Relaxed structures: Bi3SbSeTe5

Biaxial strain was applied to Bi3SbSeTe5 in the (0001) plane. Positive strain is tensile. Indices refer to the conventional cell of the ordered crystal (R3m). The atoms and the rest of the lattice relaxed, so that the only stress is the imposed one.

Bi3SbSeTe5 (R3m), relaxed in rev-vdW-DF2 (VASP):
{"group": "R3m", "cell": {"a": 4.356, "c": 60.558}, "sites": [["Bi", "3a", 0, 0, 0.2013], ["Bi", "3a", 0, 0, 0.2971], ["Bi", "3a", 0, 0, 0.6989], ["Sb", "3a", 0, 0, 0.8011], ["Se", "3a", 0, 0, 0.6058], ["Te", "3a", 0, 0, 0.1063], ["Te", "3a", 0, 0, 0.3949], ["Te", "3a", 0, 0, 0.4999], ["Te", "3a", 0, 0, 0.897], ["Te", "3a", 0, 0, 0.9977]]}

Bi3SbSeTe5 (R3m), +1% biaxial strain in the (0001) plane, relaxed in HSE06+D3 (VASP):
{"group": "R3m", "cell": {"a": 4.348, "c": 60.859}, "sites": [["Bi", "3a", 0, 0, 0.2001], ["Bi", "3a", 0, 0, 0.298], ["Bi", "3a", 0, 0, 0.6987], ["Sb", "3a", 0, 0, 0.8014], ["Se", "3a", 0, 0, 0.608], ["Te", "3a", 0, 0, 0.1078], ["Te", "3a", 0, 0, 0.3936], ["Te", "3a", 0, 0, 0.4994], ["Te", "3a", 0, 0, 0.8948], ["Te", "3a", 0, 0, 0.9981]]}

Bi3SbSeTe5 (R3m), +1% biaxial strain in the (0001) plane, relaxed in rev-vdW-DF2 (VASP):
{"group": "R3m", "cell": {"a": 4.4, "c": 59.855}, "sites": [["Bi", "3a", 0, 0, 0.2014], ["Bi", "3a", 0, 0, 0.297], ["Bi", "3a", 0, 0, 0.699], ["Sb", "3a", 0, 0, 0.8011], ["Se", "3a", 0, 0, 0.6058], ["Te", "3a", 0, 0, 0.1062], ["Te", "3a", 0, 0, 0.3949], ["Te", "3a", 0, 0, 0.4999], ["Te", "3a", 0, 0, 0.8971], ["Te", "3a", 0, 0, 0.9977]]}

Bi3SbSeTe5 (R3m), +1% biaxial strain in the (0001) plane, relaxed in r2SCAN+D3(BJ) (VASP):
{"group": "R3m", "cell": {"a": 4.367, "c": 61.0}, "sites": [["Bi", "3a", 0, 0, 0.2005], ["Bi", "3a", 0, 0, 0.2976], ["Bi", "3a", 0, 0, 0.6983], ["Sb", "3a", 0, 0, 0.8017], ["Se", "3a", 0, 0, 0.6075], ["Te", "3a", 0, 0, 0.1078], ["Te", "3a", 0, 0, 0.3934], ["Te", "3a", 0, 0, 0.4999], ["Te", "3a", 0, 0, 0.8955], ["Te", "3a", 0, 0, 0.9977]]}

Bi3SbSeTe5 (R3m), +2% biaxial strain in the (0001) plane, relaxed in HSE06+D3 (VASP):
{"group": "R3m", "cell": {"a": 4.391, "c": 60.17}, "sites": [["Bi", "3a", 0, 0, 0.2002], ["Bi", "3a", 0, 0, 0.2979], ["Bi", "3a", 0, 0, 0.6988], ["Sb", "3a", 0, 0, 0.8014], ["Se", "3a", 0, 0, 0.6079], ["Te", "3a", 0, 0, 0.1077], ["Te", "3a", 0, 0, 0.3936], ["Te", "3a", 0, 0, 0.4994], ["Te", "3a", 0, 0, 0.8949], ["Te", "3a", 0, 0, 0.9981]]}

Bi3SbSeTe5 (R3m), +2% biaxial strain in the (0001) plane, relaxed in rev-vdW-DF2 (VASP):
{"group": "R3m", "cell": {"a": 4.444, "c": 59.159}, "sites": [["Bi", "3a", 0, 0, 0.301], ["Bi", "3a", 0, 0, 0.7032], ["Bi", "3a", 0, 0, 0.7985], ["Sb", "3a", 0, 0, 0.199], ["Se", "3a", 0, 0, 0.3942], ["Te", "3a", 0, 0, 0.0024], ["Te", "3a", 0, 0, 0.1028], ["Te", "3a", 0, 0, 0.5001], ["Te", "3a", 0, 0, 0.605], ["Te", "3a", 0, 0, 0.8939]]}

Bi3SbSeTe5 (R3m), +2% biaxial strain in the (0001) plane, relaxed in r2SCAN+D3(BJ) (VASP):
{"group": "R3m", "cell": {"a": 4.41, "c": 60.263}, "sites": [["Bi", "3a", 0, 0, 0.2007], ["Bi", "3a", 0, 0, 0.2975], ["Bi", "3a", 0, 0, 0.6984], ["Sb", "3a", 0, 0, 0.8016], ["Se", "3a", 0, 0, 0.6074], ["Te", "3a", 0, 0, 0.1077], ["Te", "3a", 0, 0, 0.3935], ["Te", "3a", 0, 0, 0.4999], ["Te", "3a", 0, 0, 0.8956], ["Te", "3a", 0, 0, 0.9977]]}

Bi3SbSeTe5 (R3m), +3% biaxial strain in the (0001) plane, relaxed in HSE06+D3 (VASP):
{"group": "R3m", "cell": {"a": 4.434, "c": 59.496}, "sites": [["Bi", "3a", 0, 0, 0.3012], ["Bi", "3a", 0, 0, 0.7022], ["Bi", "3a", 0, 0, 0.7997], ["Sb", "3a", 0, 0, 0.1987], ["Se", "3a", 0, 0, 0.3921], ["Te", "3a", 0, 0, 0.0019], ["Te", "3a", 0, 0, 0.105], ["Te", "3a", 0, 0, 0.5006], ["Te", "3a", 0, 0, 0.6063], ["Te", "3a", 0, 0, 0.8924]]}

Bi3SbSeTe5 (R3m), +3% biaxial strain in the (0001) plane, relaxed in rev-vdW-DF2 (VASP):
{"group": "R3m", "cell": {"a": 4.487, "c": 58.456}, "sites": [["Bi", "3a", 0, 0, 0.2016], ["Bi", "3a", 0, 0, 0.2967], ["Bi", "3a", 0, 0, 0.6991], ["Sb", "3a", 0, 0, 0.8009], ["Se", "3a", 0, 0, 0.6058], ["Te", "3a", 0, 0, 0.1061], ["Te", "3a", 0, 0, 0.395], ["Te", "3a", 0, 0, 0.4999], ["Te", "3a", 0, 0, 0.8973], ["Te", "3a", 0, 0, 0.9976]]}

Bi3SbSeTe5 (R3m), +3% biaxial strain in the (0001) plane, relaxed in r2SCAN+D3(BJ) (VASP):
{"group": "R3m", "cell": {"a": 4.454, "c": 59.519}, "sites": [["Bi", "3a", 0, 0, 0.2008], ["Bi", "3a", 0, 0, 0.2973], ["Bi", "3a", 0, 0, 0.6985], ["Sb", "3a", 0, 0, 0.8015], ["Se", "3a", 0, 0, 0.6073], ["Te", "3a", 0, 0, 0.1076], ["Te", "3a", 0, 0, 0.3936], ["Te", "3a", 0, 0, 0.4999], ["Te", "3a", 0, 0, 0.8957], ["Te", "3a", 0, 0, 0.9977]]}

Bi3SbSeTe5 (R3m), +3% biaxial strain in the (0001) plane, other dimensions held, relaxed in HSE06+D3 (VASP):
{"group": "R3m", "cell": {"a": 4.434, "c": 61.572}, "sites": [["Bi", "3a", 0, 0, 0.302], ["Bi", "3a", 0, 0, 0.7014], ["Bi", "3a", 0, 0, 0.8006], ["Sb", "3a", 0, 0, 0.1979], ["Se", "3a", 0, 0, 0.3904], ["Te", "3a", 0, 0, 0.0019], ["Te", "3a", 0, 0, 0.1067], ["Te", "3a", 0, 0, 0.5005], ["Te", "3a", 0, 0, 0.608], ["Te", "3a", 0, 0, 0.8907]]}

Bi3SbSeTe5 (R3m), +3% biaxial strain in the (0001) plane, other dimensions held, relaxed in rev-vdW-DF2 (VASP):
{"group": "R3m", "cell": {"a": 4.487, "c": 60.555}, "sites": [["Bi", "3a", 0, 0, 0.2008], ["Bi", "3a", 0, 0, 0.2975], ["Bi", "3a", 0, 0, 0.6985], ["Sb", "3a", 0, 0, 0.8015], ["Se", "3a", 0, 0, 0.6072], ["Te", "3a", 0, 0, 0.1074], ["Te", "3a", 0, 0, 0.3937], ["Te", "3a", 0, 0, 0.4999], ["Te", "3a", 0, 0, 0.8958], ["Te", "3a", 0, 0, 0.9978]]}

Bi3SbSeTe5 (R3m), +3% biaxial strain in the (0001) plane, other dimensions held, relaxed in r2SCAN+D3(BJ) (VASP):
{"group": "R3m", "cell": {"a": 4.454, "c": 61.71}, "sites": [["Bi", "3a", 0, 0, 0.2], ["Bi", "3a", 0, 0, 0.2981], ["Bi", "3a", 0, 0, 0.6977], ["Sb", "3a", 0, 0, 0.8023], ["Se", "3a", 0, 0, 0.6089], ["Te", "3a", 0, 0, 0.1092], ["Te", "3a", 0, 0, 0.3919], ["Te", "3a", 0, 0, 0.5], ["Te", "3a", 0, 0, 0.8941], ["Te", "3a", 0, 0, 0.9977]]}
